Relaxed structures: Ga4AsSb3

In Ga4AsSb3, one As atom in 4 was replaced by Se or Sn. All runs used one cell of 32 atoms, in which the atoms and the lattice relaxed.

Se substituting for As in Ga4AsSb3 (I-42m), 1 in 4, relaxed in r2SCAN (VASP):
{"group": "I-4m2", "cell": {"a": 8.571, "c": 24.042}, "sites": [["As", "2b", 0, 0, 0.5], ["As", "2c", 0, 0.5, 0.25], ["As", "2d", 0, 0.5, 0.75], ["Ga", "8i", 0, 0.2355, 0.5604], ["Ga", "8i", 0, 0.2469, 0.0625], ["Ga", "8i", 0, 0.262, 0.8096], ["Ga", "8i", 0, 0.2632, 0.3101], ["Sb", "4e", 0, 0, 0.2503], ["Sb", "4f", 0, 0.5, 0.5015], ["Sb", "16j", 0.2484, 0.2506, 0.6255], ["Se", "2a", 0, 0, 0]]}

Se substituting for As in Ga4AsSb3 (I-42m), 1 in 4, relaxed in PBEsol (GPAW):
{"group": "I-4m2", "cell": {"a": 8.56, "c": 23.956}, "sites": [["As", "2b", 0, 0, 0.5], ["As", "2c", 0, 0.5, 0.25], ["As", "2d", 0, 0.5, 0.75], ["Ga", "8i", 0, 0.2364, 0.5606], ["Ga", "8i", 0, 0.2468, 0.0624], ["Ga", "8i", 0, 0.2609, 0.8095], ["Ga", "8i", 0, 0.263, 0.3105], ["Sb", "4e", 0, 0, 0.2508], ["Sb", "4f", 0, 0.5, 0.5016], ["Sb", "16j", 0.2485, 0.2511, 0.6255], ["Se", "2a", 0, 0, 0]]}

Sn substituting for As in Ga4AsSb3 (I-42m), 1 in 4, relaxed in r2SCAN (VASP):
{"group": "I-4m2", "cell": {"a": 8.531, "c": 24.28}, "sites": [["As", "2b", 0, 0, 0.5], ["As", "2c", 0, 0.5, 0.25], ["As", "2d", 0, 0.5, 0.75], ["Ga", "8i", 0, 0.2375, 0.5597], ["Ga", "8i", 0, 0.2449, 0.0642], ["Ga", "8i", 0, 0.2574, 0.3076], ["Ga", "8i", 0, 0.2655, 0.8117], ["Sb", "4e", 0, 0, 0.2461], ["Sb", "4f", 0, 0.5, 0.001], ["Sb", "16j", 0.2454, 0.2469, 0.3739], ["Sn", "2a", 0, 0, 0]]}

Sn substituting for As in Ga4AsSb3 (I-42m), 1 in 4, relaxed in PBEsol (GPAW):
{"group": "I-4m2", "cell": {"a": 8.514, "c": 24.212}, "sites": [["As", "2b", 0, 0, 0.5], ["As", "2c", 0, 0.5, 0.25], ["As", "2d", 0, 0.5, 0.75], ["Ga", "8i", 0, 0.2383, 0.5597], ["Ga", "8i", 0, 0.2448, 0.0641], ["Ga", "8i", 0, 0.2563, 0.3077], ["Ga", "8i", 0, 0.265, 0.8119], ["Sb", "4e", 0, 0, 0.2459], ["Sb", "4f", 0, 0.5, 0.001], ["Sb", "16j", 0.2453, 0.2468, 0.3739], ["Sn", "2a", 0, 0, 0]]}
